Relaxed structures: TaNbO4

In TaNbO4, every Nb atom was replaced by Ru or W. Each began in the structure of TaNbO4, and the atoms and the lattice relaxed within its symmetry.

TaWO4 (Cmmm), relaxed in PBE (VASP):
{"group": "Cmmm", "cell": {"a": 7.064, "b": 7.111, "c": 2.788}, "sites": [["O", "4h", 0.2183, 0, 0.5], ["O", "4i", 0, 0.2853, 0], ["Ta", "2a", 0, 0, 0], ["W", "2c", 0, 0.5, 0.5]]}

TaRuO4 (Cmmm), held on the lattice of TaNbO4, relaxed in PBE (VASP):
{"group": "Cmmm", "cell": {"a": 7.033, "b": 7.037, "c": 2.91}, "sites": [["O", "4h", 0.1977, 0, 0.5], ["O", "4i", 0, 0.291, 0], ["Ru", "2c", 0, 0.5, 0.5], ["Ta", "2a", 0, 0, 0]]}
